Magnetic moments of Sr4Ca3Ni3 (P63mc)

The starting structure is that of Sr7Au3 (P63mc), with Au replaced by Ni, and the Sr on one of its sites replaced by Ca.

VASP relaxed the atoms and the lattice in PBE, with PBE PAW potentials (Ca_pv, Ni_pv, Sr_sv), a 520 eV cutoff, Gaussian smearing of 0.1 eV and 3×3×4 k-points along the computed cell's own vectors. The spins are collinear and spin–orbit coupling is left out, so no moment has an orbital part. An atom's moment is the part within a sphere round it, so the atoms' moments needn't add up to the cell's.

Computing times, on virtual CPUs of a shared Intel Xeon server
Method | k-points | Work | Runs | Total CPU time
PBE (VASP) | 3×3×4 | 1 cell of 20 atoms, relaxed | 12 | 20 h
A total includes any relaxation, mostly from another method's geometry, and further runs for band edges, spin states, other properties or references, whose cells and meshes can differ.

The PBE formation energy is against the pure elements, each relaxed by the same method, and has no fitted corrections. In a test on known compounds, such values lay typically 0.05 eV per atom from measured enthalpies, and over 0.18 in one case of ten. It doesn't show whether the crystal is stable against other compounds.

The crystal is hexagonal, P63mc (No. 186), with a = 10.611 Å, c = 6.531 Å. These and the sites are of the conventional cell, and the computed one has 20 atoms.

Element | Site | Position | Spin moment in PBE (μB)
Ca | 6c | 0.5446, 0.0892, 0.0760 | 0.00
Ni | 6c | 0.3791, 0.1896, 0.3062 | 0.00
Sr | 2b | 1/3, 2/3, 0.0303 | 0.00
Sr | 6c | 0.1294, 0.2588, 0.2698 | 0.00

Net spin moment of the 20-atom cell: PBE gives 0.00 μB
Formation energy: PBE gives −0.010 eV/atom
Volume: PBE gives 31.84 Å³ per atom

In PBE the state given has no atom with a moment of 0.1 μB or more, and no gap or one of under 0.1 eV. Its spins started with sizes of 1.5 μB on Ni. The crystal was first relaxed from a start with parallel spins, and two other patterns of signs were then tried at that geometry. Both ended with much the same moments as the first. An order that wasn't tried may lie lower. The relaxation kept the symmetry of the atoms and their starting spins. Any distortions of under 0.02 Å were then averaged out.